Relaxed structures: CdTe

One point defect at a time was put into CdTe: Cd vacancy; O interstitial. The perfect cell has 36 atoms. Its lattice was held, and the atoms relaxed.

A neutral O interstitial in CdTe (P63mc), 36-atom cell, relaxed in PBEsol (VASP):
37
Lattice="0 7.9482 7.5253 -6.8833 3.9741 -7.5253 -6.8833 -3.9741 7.5253" pbc="T T T"
Te -9.177 2.641 -4.709
Te -6.925 6.542 -4.709
Te -11.439 1.31 -0.958
Te -6.9 1.3 -0.976
Te -2.342 1.295 -0.951
Te -4.624 5.241 -0.976
Te -6.903 9.167 -0.958
Te -9.213 5.263 -0.933
Cd -9.166 2.627 0.048
Cd -4.632 2.618 0.042
Cd -6.907 6.54 0.048
Te -4.565 10.527 2.602
Te -6.957 -1.223 2.937
Te -4.668 2.638 2.859
Te -9.287 2.743 2.859
Te -7.068 6.587 2.859
Te -2.468 6.552 2.937
Cd -9.578 5.473 3.591
Cd -11.493 1.214 3.701
Cd -6.847 9.262 3.701
Cd -2.362 1.307 3.776
Cd -7.009 1.439 3.857
Cd -4.8 5.265 3.857
O -10.004 5.719 5.797
Te -8.362 4.771 6.407
Te -6.911 1.207 6.645
Te -4.55 5.296 6.645
Cd -11.444 6.551 7.231
Cd -6.888 -1.452 7.528
Cd -4.635 2.62 7.464
Cd -2.235 6.606 7.528
Cd -9.241 2.459 7.693
Cd -6.799 6.689 7.693
Te -4.947 2.8 10.247
Cd -7.038 1.228 11.293
Cd -9.222 5.268 11.274
Cd -4.631 5.396 11.293
